Tetragonal TaNbRu4Rh2 from first principles

The starting structure is that of TaRu3 (Pm-3m), with 1/3 of the Ru replaced by Rh and 1/2 of the Ta replaced by Nb in one ordered arrangement.

Our DFT code relaxed the cell in r2SCAN, with our DFT code's soft PAW datasets, plane waves to 500 eV, Gaussian smearing of 0.1 eV. A copy was also relaxed with PBEsol (our DFT code).

Computing times, on virtual CPUs of a shared AMD EPYC server
Method | k-points | One run
r2SCAN (our DFT code) | 7×7×9 | 43 s on 1 CPU
PBEsol (our DFT code) | 7×7×9 | 24 s on 1 CPU
LAK (VASP) | 7×7×9 | not given
HSE06 (our DFT code) | 6×6×7 | 40 s on 6 CPUs
HSE12s (our DFT code) | 6×6×7 | 46 s on 6 CPUs
One run is the wall time to compute the 8-atom cell from scratch, at fixed geometry with those k-points, plus any analysis of its bands, orbitals and charges, which differs between methods.

The resistivity is only the part that phonons cause in a perfect, ordered crystal, by the Boltzmann equation with harmonic phonons and no thermal expansion. In tests, half of 74 compounds measured 1.1 to 2 times r2SCAN's value, or 1.2 to 2.1 times PBEsol's, in part from their defects. A quarter measured more, carbides often several times as much, and a few about a third less than was computed. Spin-orbit coupling is left out, and can matter with Ta: in tests with Ta, W, Re, Ir and Pt, leaving it out put the resistivity 4 to 36% low. The mean over directions is the inverse of the mean conductivity, and is near a polycrystal's value.

Tetragonal, P4/mmm (No. 123), with a = 5.452 Å, c = 3.895 Å
Nb 1b (0, 0, 1/2)
Ru 4j (0.251, 0.251, 0)
Rh 2e (0, 1/2, 1/2)
Ta 1d (1/2, 1/2, 1/2)

Property | r2SCAN | PBEsol
Formation energy (eV/atom) | −0.329 | −0.303
Volume per atom (Å³) | 14.47 | 14.26
Resistivity from phonons at 300 K (mean over directions), in μΩ cm | 13.6 | 11.9
Bulk modulus (GPa) | n/a | 297

It has no band gap in r2SCAN. It has none in HSE06 or HSE12s either.

At 0 K, r2SCAN finds no imaginary vibration in a supercell of 96 atoms.